Relaxed structures: ZnS

A uniaxial stress strained ZnS along [11-20]. Positive strain is tensile. The atoms and the rest of the lattice relaxed, so that the only stress is the imposed one.

ZnS (P63mc), -2% uniaxial strain along [11-20], relaxed in r2SCAN (our DFT code):
{"group": "Cmc2_1", "cell": {"a": 3.732, "b": 6.648, "c": 12.512}, "sites": [["S", "4a", 0, 0.0007, 0.3132], ["S", "4a", 0, 0.3271, 0.0629], ["Zn", "4a", 0, 0.0025, 0.4994], ["Zn", "4a", 0, 0.3303, 0.2495]]}

ZnS (P63mc), -2% uniaxial strain along [11-20], relaxed in LDA (CP2K):
{"group": "Cmc2_1", "cell": {"a": 3.675, "b": 6.548, "c": 12.337}, "sites": [["S", "4a", 0, 0.0005, 0.3133], ["S", "4a", 0, 0.3268, 0.063], ["Zn", "4a", 0, 0.0027, 0.4993], ["Zn", "4a", 0, 0.3299, 0.2494]]}

ZnS (P63mc), -1% uniaxial strain along [11-20], relaxed in LDA (CP2K):
{"group": "Cmc2_1", "cell": {"a": 3.712, "b": 6.522, "c": 12.314}, "sites": [["S", "4a", 0, 0.0001, 0.3131], ["S", "4a", 0, 0.3299, 0.0627], ["Zn", "4a", 0, 0.0015, 0.4995], ["Zn", "4a", 0, 0.3314, 0.2497]]}

ZnS (P63mc), +1% uniaxial strain along [11-20], relaxed in r2SCAN (our DFT code):
{"group": "Cmc2_1", "cell": {"a": 3.846, "b": 6.57, "c": 12.445}, "sites": [["S", "4a", 0, 0.0003, 0.3126], ["S", "4a", 0, 0.3366, 0.5622], ["Zn", "4a", 0, 0.0014, 0.5001], ["Zn", "4a", 0, 0.3348, 0.7501]]}

ZnS (P63mc), +1% uniaxial strain along [11-20], relaxed in PBEsol (our DFT code):
{"group": "Cmc2_1", "cell": {"a": 3.823, "b": 6.529, "c": 12.368}, "sites": [["S", "4a", 0, 0.0004, 0.3126], ["S", "4a", 0, 0.3367, 0.5622], ["Zn", "4a", 0, 0.0014, 0.5001], ["Zn", "4a", 0, 0.3348, 0.7502]]}

ZnS (P63mc), +1% uniaxial strain along [11-20], relaxed in LDA (CP2K):
{"group": "Cmc2_1", "cell": {"a": 3.787, "b": 6.468, "c": 12.266}, "sites": [["S", "4a", 0, 0.0001, 0.3126], ["S", "4a", 0, 0.3369, 0.5623], ["Zn", "4a", 0, 0.0017, 0.5], ["Zn", "4a", 0, 0.3352, 0.7501]]}

ZnS (P63mc), +2% uniaxial strain along [11-20], relaxed in r2SCAN (our DFT code):
{"group": "Cmc2_1", "cell": {"a": 3.885, "b": 6.543, "c": 12.421}, "sites": [["S", "4a", 0, 0.0007, 0.3124], ["S", "4a", 0, 0.3401, 0.562], ["Zn", "4a", 0, 0.003, 0.5003], ["Zn", "4a", 0, 0.3363, 0.7503]]}

ZnS (P63mc), +2% uniaxial strain along [11-20], relaxed in PBEsol (our DFT code):
{"group": "Cmc2_1", "cell": {"a": 3.861, "b": 6.502, "c": 12.344}, "sites": [["S", "4a", 0, 0.0008, 0.3123], ["S", "4a", 0, 0.3401, 0.562], ["Zn", "4a", 0, 0.003, 0.5003], ["Zn", "4a", 0, 0.3363, 0.7504]]}

ZnS (P63mc), +2% uniaxial strain along [11-20], relaxed in LDA (CP2K):
{"group": "Cmc2_1", "cell": {"a": 3.825, "b": 6.442, "c": 12.242}, "sites": [["S", "4a", 0, 0.0005, 0.3124], ["S", "4a", 0, 0.3404, 0.562], ["Zn", "4a", 0, 0.0033, 0.5002], ["Zn", "4a", 0, 0.3367, 0.7503]]}

ZnS (P63mc), +2% uniaxial strain along [11-20], other dimensions held, relaxed in r2SCAN (our DFT code):
{"group": "Cmc2_1", "cell": {"a": 3.885, "b": 6.596, "c": 12.468}, "sites": [["S", "4a", 0, 0.0005, 0.3123], ["S", "4a", 0, 0.3379, 0.562], ["Zn", "4a", 0, 0.0021, 0.5003], ["Zn", "4a", 0, 0.3354, 0.7503]]}

ZnS (P63mc), +2% uniaxial strain along [11-20], other dimensions held, relaxed in PBEsol (our DFT code):
{"group": "Cmc2_1", "cell": {"a": 3.861, "b": 6.556, "c": 12.392}, "sites": [["S", "4a", 0, 0.0005, 0.3123], ["S", "4a", 0, 0.338, 0.562], ["Zn", "4a", 0, 0.0021, 0.5003], ["Zn", "4a", 0, 0.3353, 0.7504]]}

ZnS (P63mc), +2% uniaxial strain along [11-20], other dimensions held, relaxed in LDA (CP2K):
{"group": "Cmc2_1", "cell": {"a": 3.825, "b": 6.495, "c": 12.29}, "sites": [["S", "4a", 0, 0.0003, 0.3124], ["S", "4a", 0, 0.3383, 0.562], ["Zn", "4a", 0, 0.0024, 0.5002], ["Zn", "4a", 0, 0.3357, 0.7503]]}
